Crystal record: Au2In2SSe3 (C2)

Au2In2SSe3 was modelled from Cu2In2SSe3 (C2; itself made from CuInSe2 by substitution) by replacing Cu by Au.

How was it computed?
We optimised the atoms and lattice with plane-wave LDA in VASP, keeping the symmetry. We then ran PBE+D3 (GPAW) on the result. For comparison we relaxed it with the machine-learned potential MACE-MPA-0.

Computing times, on virtual CPUs of a shared server
Method | k-points | One run
LDA (VASP) | 5×5×5 | not given
PBE+D3 (GPAW) | 5×5×5 | 2.8 min on 2 CPUs
MACE-MPA-0 | n/a | under 1 s on 1 CPU
One run is the wall time to compute the 8-atom cell from scratch, at fixed geometry with those k-points, plus any analysis of its bands, orbitals and charges, which differs between methods.

An atom moved by 0.8 Å as the cell relaxed, so its bonds may not be those that it was built with. The formation energy's elemental references include the S8 molecule.

What does the calculation predict?
Band gap (eV): LDA gives 0.70, PBE+D3 gives 0.84
Formation energy (eV/atom): LDA gives −0.292, MACE-MPA-0 gives −0.344
Volume per atom (Å³): LDA gives 24.22, MACE-MPA-0 gives 28.51
Bulk modulus (GPa): MACE-MPA-0 gives 19
Harmonic-mean electron mass (m_e): LDA gives 0.281

In LDA the gap is direct; the valence edge is mainly Se p and Au d; the conduction edge is mainly Au d, Se p and In s.

What is known of its stability?
At 0 K, MACE-MPA-0 finds no imaginary vibration in a supercell of 64 atoms.

Where are the atoms?
The crystal is monoclinic (C2). Its primitive cell in POSCAR format:
Au2In2SSe3
1.0
6.2625 -3.0147 -0.3552
6.2625 3.0147 -0.3552
-2.7854 0 5.2886
S Au Se In
1 2 3 2
Direct
0.577 0.423 0.5
0.7563 0.9979 0.4766
0.0021 0.2437 0.5234
0.9162 0.5468 0.2507
0.4532 0.0838 0.7493
0.0811 0.9189 0
0.2231 0.509 0.0754
0.491 0.7769 0.9246